Relaxed structures: MgZnO2

Hydrostatic pressure was applied to MgZnO2. The atoms and the lattice relaxed at each pressure.

MgZnO2 (P-3m1), relaxed in SCAN+rVV10 (VASP):
{"group": "P-3m1", "cell": {"a": 2.984, "c": 14.621}, "sites": [["Mg", "1b", 0, 0, 0.5], ["Mg", "2d", "1/3", "2/3", 0.6645], ["O", "2c", 0, 0, 0.2552], ["O", "2d", "1/3", "2/3", 0.4178], ["O", "2d", "1/3", "2/3", 0.9152], ["Zn", "1a", 0, 0, 0], ["Zn", "2d", "1/3", "2/3", 0.1695]]}

MgZnO2 (P-3m1), relaxed in vdW-DF-cx (SIESTA):
{"group": "P-3m1", "cell": {"a": 3.024, "c": 14.774}, "sites": [["Mg", "1b", 0, 0, 0.5], ["Mg", "2d", "1/3", "2/3", 0.6664], ["O", "2c", 0, 0, 0.2526], ["O", "2d", "1/3", "2/3", 0.4168], ["O", "2d", "1/3", "2/3", 0.9161], ["Zn", "1a", 0, 0, 0], ["Zn", "2d", "1/3", "2/3", 0.1676]]}

MgZnO2 (P-3m1), at 5 GPa, relaxed in r2SCAN (VASP):
{"group": "P-3m1", "cell": {"a": 2.969, "c": 14.563}, "sites": [["Mg", "1b", 0, 0, 0.5], ["Mg", "2d", "1/3", "2/3", 0.6642], ["O", "2c", 0, 0, 0.2556], ["O", "2d", "1/3", "2/3", 0.418], ["O", "2d", "1/3", "2/3", 0.9151], ["Zn", "1a", 0, 0, 0], ["Zn", "2d", "1/3", "2/3", 0.1697]]}

MgZnO2 (P-3m1), at 5 GPa, relaxed in PBEsol (VASP):
{"group": "P-3m1", "cell": {"a": 2.973, "c": 14.562}, "sites": [["Mg", "1b", 0, 0, 0.5], ["Mg", "2d", "1/3", "2/3", 0.6648], ["O", "2c", 0, 0, 0.2549], ["O", "2d", "1/3", "2/3", 0.4177], ["O", "2d", "1/3", "2/3", 0.9153], ["Zn", "1a", 0, 0, 0], ["Zn", "2d", "1/3", "2/3", 0.1693]]}

MgZnO2 (P-3m1), at 5 GPa, relaxed in SCAN+rVV10 (VASP):
{"group": "P-3m1", "cell": {"a": 2.958, "c": 14.515}, "sites": [["Mg", "1b", 0, 0, 0.5], ["Mg", "2d", "1/3", "2/3", 0.6643], ["O", "2c", 0, 0, 0.2555], ["O", "2d", "1/3", "2/3", 0.4179], ["O", "2d", "1/3", "2/3", 0.9152], ["Zn", "1a", 0, 0, 0], ["Zn", "2d", "1/3", "2/3", 0.1696]]}

MgZnO2 (P-3m1), at 5 GPa, relaxed in vdW-DF-cx (SIESTA):
{"group": "P-3m1", "cell": {"a": 2.991, "c": 14.632}, "sites": [["Mg", "1b", 0, 0, 0.5], ["Mg", "2d", "1/3", "2/3", 0.6662], ["O", "2c", 0, 0, 0.2529], ["O", "2d", "1/3", "2/3", 0.417], ["O", "2d", "1/3", "2/3", 0.9161], ["Zn", "1a", 0, 0, 0], ["Zn", "2d", "1/3", "2/3", 0.1678]]}

MgZnO2 (P-3m1), at 10 GPa, relaxed in r2SCAN (VASP):
{"group": "P-3m1", "cell": {"a": 2.945, "c": 14.452}, "sites": [["Mg", "1b", 0, 0, 0.5], ["Mg", "2d", "1/3", "2/3", 0.664], ["O", "2c", 0, 0, 0.2559], ["O", "2d", "1/3", "2/3", 0.4181], ["O", "2d", "1/3", "2/3", 0.915], ["Zn", "1a", 0, 0, 0], ["Zn", "2d", "1/3", "2/3", 0.1699]]}

MgZnO2 (P-3m1), at 10 GPa, relaxed in PBEsol (VASP):
{"group": "P-3m1", "cell": {"a": 2.949, "c": 14.447}, "sites": [["Mg", "1b", 0, 0, 0.5], ["Mg", "2d", "1/3", "2/3", 0.6645], ["O", "2c", 0, 0, 0.2553], ["O", "2d", "1/3", "2/3", 0.4178], ["O", "2d", "1/3", "2/3", 0.9152], ["Zn", "1a", 0, 0, 0], ["Zn", "2d", "1/3", "2/3", 0.1696]]}

MgZnO2 (P-3m1), at 10 GPa, relaxed in SCAN+rVV10 (VASP):
{"group": "P-3m1", "cell": {"a": 2.935, "c": 14.404}, "sites": [["Mg", "1b", 0, 0, 0.5], ["Mg", "2d", "1/3", "2/3", 0.6642], ["O", "2c", 0, 0, 0.2556], ["O", "2d", "1/3", "2/3", 0.4179], ["O", "2d", "1/3", "2/3", 0.9153], ["Zn", "1a", 0, 0, 0], ["Zn", "2d", "1/3", "2/3", 0.1694]]}

MgZnO2 (P-3m1), at 10 GPa, relaxed in vdW-DF-cx (SIESTA):
{"group": "P-3m1", "cell": {"a": 2.969, "c": 14.509}, "sites": [["Mg", "1b", 0, 0, 0.5], ["Mg", "2d", "1/3", "2/3", 0.6659], ["O", "2c", 0, 0, 0.2533], ["O", "2d", "1/3", "2/3", 0.4171], ["O", "2d", "1/3", "2/3", 0.9159], ["Zn", "1a", 0, 0, 0], ["Zn", "2d", "1/3", "2/3", 0.1681]]}

MgZnO2 (P-3m1), at 20 GPa, relaxed in r2SCAN (VASP):
{"group": "P-3m1", "cell": {"a": 2.905, "c": 14.262}, "sites": [["Mg", "1b", 0, 0, 0.5], ["Mg", "2d", "1/3", "2/3", 0.6636], ["O", "2c", 0, 0, 0.2564], ["O", "2d", "1/3", "2/3", 0.4182], ["O", "2d", "1/3", "2/3", 0.9149], ["Zn", "1a", 0, 0, 0], ["Zn", "2d", "1/3", "2/3", 0.1702]]}

MgZnO2 (P-3m1), at 20 GPa, relaxed in PBEsol (VASP):
{"group": "P-3m1", "cell": {"a": 2.907, "c": 14.252}, "sites": [["Mg", "1b", 0, 0, 0.5], ["Mg", "2d", "1/3", "2/3", 0.664], ["O", "2c", 0, 0, 0.256], ["O", "2d", "1/3", "2/3", 0.418], ["O", "2d", "1/3", "2/3", 0.9149], ["Zn", "1a", 0, 0, 0], ["Zn", "2d", "1/3", "2/3", 0.1701]]}

MgZnO2 (P-3m1), at 20 GPa, relaxed in vdW-DF-cx (SIESTA):
{"group": "P-3m1", "cell": {"a": 2.921, "c": 14.314}, "sites": [["Mg", "1b", 0, 0, 0.5], ["Mg", "2d", "1/3", "2/3", 0.6651], ["O", "2c", 0, 0, 0.2545], ["O", "2d", "1/3", "2/3", 0.4175], ["O", "2d", "1/3", "2/3", 0.9154], ["Zn", "1a", 0, 0, 0], ["Zn", "2d", "1/3", "2/3", 0.1691]]}
